Relaxed structures from a DFT study of Si on O's site in Al2O3 (R-3c); Si relaxed off the site, like an interstitial beside a vacancy

They can include metastable forms, forms that only their symmetry keeps from distorting, and reference structures, such as a clean host or a free molecule. Many lattices were held, and may come from another functional.

A supercell with the defect (32 Al, 47 O and 1 Si atoms, charge +4), relaxed in r2SCAN:
80
Lattice="-4.7539 -8.2341 0 -9.5079 0 0 -4.7539 -2.7447 -8.6536" pbc="T T T"
Al -9.513 -5.489 -8.639
Al -14.258 -8.231 -8.4
Al -9.483 -8.177 -8.383
Al -11.862 -4.174 -8.381
Al -7.201 -4.109 -8.384
Al -4.769 -2.743 -8.351
O -13.343 -9.61 -7.576
O -8.591 -9.613 -7.619
O -15.923 -8.331 -7.594
O -11.141 -8.333 -7.618
O -13.533 -6.735 -7.578
O -6.231 -5.475 -7.624
O -13.53 -4.201 -7.603
O -11.179 -2.651 -7.587
O -6.413 -2.63 -7.635
O -8.778 -6.744 -7.522
O -10.967 -5.496 -7.522
O -8.793 -4.224 -7.521
Al -11.886 -6.884 -6.721
Al -7.118 -6.836 -6.722
Al -9.518 -2.732 -6.717
Al -16.622 -9.551 -6.337
Al -11.863 -9.636 -6.287
Al -14.258 -5.491 -6.292
Al -9.51 -5.488 -6.104
O -15.026 -9.736 -5.442
O -10.231 -9.688 -5.402
O -7.876 -8.16 -5.411
O -12.591 -8.133 -5.441
O -10.437 -6.877 -5.37
O -15.191 -6.849 -5.447
O -12.628 -5.568 -5.406
O -7.838 -5.594 -5.376
O -10.273 -3.991 -5.376
O -5.479 -4.04 -5.416
O -8.035 -2.746 -5.408
Si -4.48 -2.747 -5.406
Al -14.264 -8.237 -4.713
Al -9.504 -8.234 -4.526
Al -11.868 -4.173 -4.482
Al -7.109 -4.09 -4.53
Al -11.872 -6.889 -4.095
Al -7.133 -6.841 -4.096
Al -9.518 -2.759 -4.1
O -6.213 -8.228 -3.296
O -13.531 -6.978 -3.295
O -8.794 -1.264 -3.297
O -10.984 -8.249 -3.194
O -8.778 -6.988 -3.239
O -11.17 -5.391 -3.223
O -6.387 -5.39 -3.2
O -8.589 -4.114 -3.241
O -3.838 -4.11 -3.2
O -6.412 -2.858 -3.182
O -11.177 -2.838 -3.229
O -4.023 -1.288 -3.214
Al -4.769 -2.747 -2.465
Al -9.504 -5.494 -2.417
Al -4.729 -5.546 -2.435
Al -7.201 -1.38 -2.433
Al -2.354 -1.316 -2.436
Al -14.267 -8.235 -2.178
Al -9.502 -8.178 -1.913
Al -11.847 -4.156 -1.893
Al -7.195 -4.133 -1.915
O -7.857 -8.367 -1.09
O -10.233 -6.748 -1.077
O -12.832 -5.49 -1.082
O -8.064 -5.49 -1.082
O -10.233 -4.234 -1.086
O -5.439 -4.122 -1.143
O -3.224 -2.652 -1.143
O -7.857 -2.615 -1.074
O -5.604 -1.463 -1.138
O -12.729 -8.331 -1.022
O -5.439 -6.862 -1.021
O -10.359 -1.282 -1.025
Al -11.847 -6.824 -0.271
Al -9.502 -2.802 -0.251
Al -7.194 -6.847 -0.249

A supercell with the defect (64 Al, 95 O and 1 Si atoms, charge +4), relaxed in r2SCAN:
160
Lattice="9.5079 -5.4894 -4.3268 0 10.9788 -4.3268 9.5079 5.4894 4.3268" pbc="T T T"
Al 9.496 5.49 -8.291
Al 9.506 2.722 -6.282
Al 7.142 6.848 -6.276
Al 11.931 6.929 -6.328
O 11.149 0.125 -5.414
O 8.588 1.374 -5.416
O 6.416 2.643 -5.405
O 11.143 2.671 -5.406
O 8.791 4.197 -5.415
O 13.511 4.231 -5.403
O 6.242 5.489 -5.408
Si 9.792 5.489 -5.408
O 4.036 6.75 -5.413
O 13.511 6.747 -5.413
O 8.791 6.781 -5.401
O 6.416 8.335 -5.411
O 11.143 8.307 -5.41
O 8.588 9.604 -5.4
O 13.332 9.594 -5.416
Al 9.498 0.014 -4.573
Al 4.773 8.226 -4.578
Al 14.251 8.228 -4.567
Al 11.931 4.049 -4.488
Al 7.142 4.13 -4.54
Al 9.506 8.256 -4.534
Al 9.492 -2.667 -4.067
Al 11.881 1.346 -4.089
Al 7.121 1.375 -4.088
Al 4.752 5.491 -4.092
Al 14.272 5.486 -4.087
Al 2.445 9.576 -4.065
Al 7.132 9.614 -4.087
Al 11.897 9.609 -4.084
Al 16.578 9.564 -4.064
O 10.421 -4.097 -3.274
O 7.853 -2.866 -3.251
O 5.462 1.259 -3.252
O 15.187 4.101 -3.25
O 12.591 5.365 -3.268
O 0.739 6.982 -3.253
O 12.817 8.242 -3.25
O 17.575 8.23 -3.257
O 0.768 9.519 -3.254
O 17.344 11.068 -3.286
O 10.238 -1.247 -3.24
O 8.049 0 -3.245
O 12.8 0 -3.245
O 10.238 1.246 -3.249
O 14.972 1.256 -3.235
O 12.606 2.834 -3.222
O 3.107 2.87 -3.24
O 7.853 2.865 -3.238
O 5.673 4.125 -3.238
O 10.421 4.096 -3.216
O 3.109 5.384 -3.246
O 7.837 5.399 -3.203
O 10.276 6.948 -3.236
O 5.466 6.978 -3.248
O 14.987 6.972 -3.247
O 3.309 8.225 -3.239
O 8.067 8.237 -3.232
O 5.48 9.495 -3.243
O 10.247 9.486 -3.237
O 14.974 9.49 -3.241
O 3.083 11.102 -3.222
O 7.863 11.107 -3.248
O 12.617 11.083 -3.243
O 10.44 12.338 -3.236
Al 9.496 5.488 -2.525
Al 7.121 -1.376 -2.401
Al 11.881 -1.347 -2.401
Al 4.746 2.746 -2.412
Al 9.492 2.667 -2.422
Al 14.273 2.733 -2.394
Al 2.39 6.858 -2.405
Al 7.07 6.904 -2.425
Al 11.953 6.891 -2.425
Al 16.64 6.854 -2.402
Al 4.764 10.982 -2.402
Al 9.51 10.986 -2.404
Al 14.26 10.976 -2.398
Al 4.763 0.005 -1.926
Al 9.498 -0.015 -1.916
Al 14.239 -0.002 -1.922
Al 11.919 4.05 -1.89
Al 2.388 4.141 -1.928
Al 7.053 4.118 -1.92
Al 16.629 4.121 -1.923
Al 4.743 8.239 -1.922
Al 14.281 8.241 -1.912
Al 9.539 8.301 -1.912
Al 7.131 12.343 -1.925
Al 11.898 12.331 -1.92
O 8.812 4.141 -1.192
O 11.028 5.555 -1.189
O 8.698 6.767 -1.195
O 3.808 -1.348 -1.076
O 6.4 -0.112 -1.08
O 11.149 -0.126 -1.075
O 15.909 -0.131 -1.104
O 4.026 1.481 -1.089
O 8.773 1.514 -1.078
O 13.534 1.483 -1.077
O 6.209 2.744 -1.073
O 10.947 2.731 -1.061
O 15.717 2.744 -1.089
O 1.439 2.757 -1.101
O 4.026 4.005 -1.085
O 13.533 4.007 -1.073
O 18.281 3.975 -1.085
O 6.401 5.619 -1.059
O 15.908 5.6 -1.083
O 13.316 6.837 -1.087
O 3.824 6.873 -1.073
O 6.43 8.112 -1.079
O 11.17 8.112 -1.07
O 8.778 9.719 -1.072
O 13.544 9.717 -1.077
O 6.202 10.978 -1.081
O 10.96 10.978 -1.081
O 8.778 12.238 -1.091
O 6.43 13.845 -1.083
O 11.17 13.845 -1.093
O 1.52 -0.067 -0.974
O 18.32 1.348 -0.97
O 8.698 15.19 -0.967
Al 2.411 1.439 -0.273
Al 9.539 13.655 -0.251
Al 11.896 1.347 -0.234
Al 7.121 1.367 -0.24
Al 16.561 1.371 -0.243
Al 4.732 5.491 -0.241
Al 14.271 5.484 -0.237
Al 7.131 9.614 -0.238
Al 11.898 9.626 -0.242
Al 9.508 5.488 -0.103
Al 14.254 2.742 0.25
Al 4.765 2.755 0.232
Al 9.51 10.971 0.242
Al 9.535 2.691 0.256
Al 7.068 6.861 0.255
Al 11.914 6.91 0.251
O 5.679 1.387 1.088
O 15.181 1.364 1.076
O 12.614 2.619 1.078
O 3.098 2.654 1.059
O 7.886 2.685 1.083
O 5.464 4.233 1.073
O 10.238 4.224 1.083
O 14.97 4.229 1.089
O 8.048 5.489 1.082
O 12.745 5.489 1.082
O 10.238 6.754 1.081
O 7.887 8.293 1.081
O 10.44 9.618 1.073
O 7.863 10.85 1.085
Al 7.068 4.117 1.909
Al 11.914 4.068 1.913
Al 9.535 8.286 1.908
Al 9.508 5.49 2.267

A supercell with the defect (32 Al, 47 O and 1 Si atoms, charge +4), relaxed in HSE06:
80
Lattice="-4.7509 -8.2288 0 -9.5018 0 0 -4.7509 -2.7429 -8.6486" pbc="T T T"
Al -9.504 -5.485 -8.633
Al -14.245 -8.226 -8.394
Al -9.473 -8.174 -8.375
Al -11.853 -4.171 -8.372
Al -7.193 -4.106 -8.378
Al -4.763 -2.74 -8.345
O -13.331 -9.604 -7.571
O -8.583 -9.608 -7.611
O -15.91 -8.326 -7.589
O -11.13 -8.327 -7.613
O -13.522 -6.729 -7.572
O -6.224 -5.471 -7.619
O -13.518 -4.196 -7.594
O -11.169 -2.649 -7.58
O -6.406 -2.628 -7.631
O -8.769 -6.74 -7.516
O -10.956 -5.492 -7.516
O -8.784 -4.222 -7.516
Al -11.876 -6.88 -6.718
Al -7.111 -6.831 -6.719
Al -9.508 -2.73 -6.714
Al -11.852 -9.63 -6.282
Al -16.605 -9.543 -6.333
Al -14.245 -5.487 -6.286
Al -9.501 -5.486 -6.097
O -15.013 -9.73 -5.438
O -10.222 -9.685 -5.399
O -7.867 -8.157 -5.407
O -12.58 -8.127 -5.438
O -10.428 -6.873 -5.366
O -15.179 -6.845 -5.443
O -12.617 -5.563 -5.402
O -7.83 -5.592 -5.371
O -10.263 -3.989 -5.371
O -5.473 -4.036 -5.411
O -8.027 -2.745 -5.404
Si -4.476 -2.746 -5.403
Al -14.252 -8.232 -4.712
Al -9.494 -8.231 -4.524
Al -11.854 -4.173 -4.477
Al -7.102 -4.088 -4.527
Al -11.862 -6.886 -4.091
Al -7.125 -6.837 -4.091
Al -9.508 -2.758 -4.095
O -6.206 -8.224 -3.294
O -13.52 -6.974 -3.292
O -8.785 -1.264 -3.294
O -10.974 -8.245 -3.191
O -8.77 -6.985 -3.237
O -11.16 -5.389 -3.22
O -6.38 -5.387 -3.197
O -8.58 -4.112 -3.238
O -3.832 -4.107 -3.199
O -6.405 -2.857 -3.178
O -11.167 -2.837 -3.228
O -4.017 -1.29 -3.214
Al -4.762 -2.746 -2.464
Al -9.494 -5.491 -2.415
Al -4.722 -5.541 -2.435
Al -7.193 -1.381 -2.431
Al -2.351 -1.316 -2.437
Al -14.255 -8.23 -2.176
Al -9.493 -8.174 -1.91
Al -11.837 -4.154 -1.889
Al -7.186 -4.13 -1.911
O -7.848 -8.363 -1.089
O -10.224 -6.745 -1.075
O -12.822 -5.487 -1.08
O -8.056 -5.487 -1.08
O -10.223 -4.231 -1.085
O -5.432 -4.119 -1.142
O -3.219 -2.651 -1.143
O -7.849 -2.612 -1.071
O -5.596 -1.462 -1.137
O -12.718 -8.325 -1.019
O -5.433 -6.858 -1.018
O -10.348 -1.282 -1.023
Al -11.837 -6.82 -0.272
Al -9.493 -2.8 -0.251
Al -7.186 -6.844 -0.25

A supercell with the defect (32 Al, 47 O and 1 Si atoms, charge +4), relaxed in PBEsol:
80
Lattice="-4.7727 -8.2666 0 -9.5455 0 0 -4.7727 -2.7555 -8.6721" pbc="T T T"
Al -9.547 -5.511 -8.661
Al -14.311 -8.264 -8.414
Al -9.518 -8.211 -8.397
Al -11.907 -4.189 -8.393
Al -7.225 -4.126 -8.399
Al -4.786 -2.754 -8.354
O -13.391 -9.648 -7.591
O -8.621 -9.65 -7.624
O -15.984 -8.366 -7.609
O -11.184 -8.367 -7.635
O -13.584 -6.759 -7.593
O -6.25 -5.498 -7.641
O -13.578 -4.216 -7.604
O -11.22 -2.659 -7.602
O -6.44 -2.64 -7.644
O -8.81 -6.77 -7.536
O -11.005 -5.517 -7.536
O -8.825 -4.243 -7.535
Al -11.93 -6.911 -6.738
Al -7.143 -6.864 -6.739
Al -9.551 -2.743 -6.734
Al -11.907 -9.675 -6.296
Al -16.683 -9.591 -6.343
Al -14.311 -5.513 -6.299
Al -9.544 -5.511 -6.114
O -15.081 -9.777 -5.45
O -12.636 -8.164 -5.451
O -15.25 -6.875 -5.456
O -10.271 -9.728 -5.412
O -7.902 -8.191 -5.422
O -10.477 -6.905 -5.382
O -12.674 -5.593 -5.417
O -7.864 -5.618 -5.387
O -5.501 -4.057 -5.427
O -10.31 -4.005 -5.389
O -8.068 -2.757 -5.419
Si -4.485 -2.759 -5.417
Al -14.317 -8.269 -4.725
Al -9.538 -8.268 -4.54
Al -11.91 -4.189 -4.496
Al -7.135 -4.106 -4.542
Al -11.916 -6.916 -4.1
Al -7.158 -6.868 -4.101
Al -9.551 -2.77 -4.105
O -6.232 -8.261 -3.303
O -13.582 -7.007 -3.302
O -8.826 -1.267 -3.304
O -11.022 -8.282 -3.198
O -8.81 -7.019 -3.246
O -11.212 -5.412 -3.229
O -6.412 -5.41 -3.204
O -8.619 -4.131 -3.247
O -3.849 -4.128 -3.216
O -11.218 -2.852 -3.235
O -6.438 -2.87 -3.194
O -4.033 -1.295 -3.234
Al -4.785 -2.758 -2.483
Al -4.745 -5.567 -2.443
Al -9.538 -5.516 -2.425
Al -7.226 -1.385 -2.439
Al -2.36 -1.323 -2.445
Al -14.32 -8.267 -2.177
Al -9.537 -8.211 -1.913
Al -11.891 -4.173 -1.894
Al -7.22 -4.149 -1.914
O -7.883 -8.404 -1.093
O -10.269 -6.773 -1.078
O -12.883 -5.512 -1.083
O -8.096 -5.512 -1.083
O -10.268 -4.254 -1.088
O -5.457 -4.14 -1.147
O -3.232 -2.662 -1.148
O -7.884 -2.622 -1.073
O -5.623 -1.469 -1.143
O -12.775 -8.365 -1.02
O -5.457 -6.888 -1.019
O -10.397 -1.288 -1.023
Al -11.891 -6.851 -0.273
Al -7.219 -6.875 -0.252
Al -9.537 -2.813 -0.253
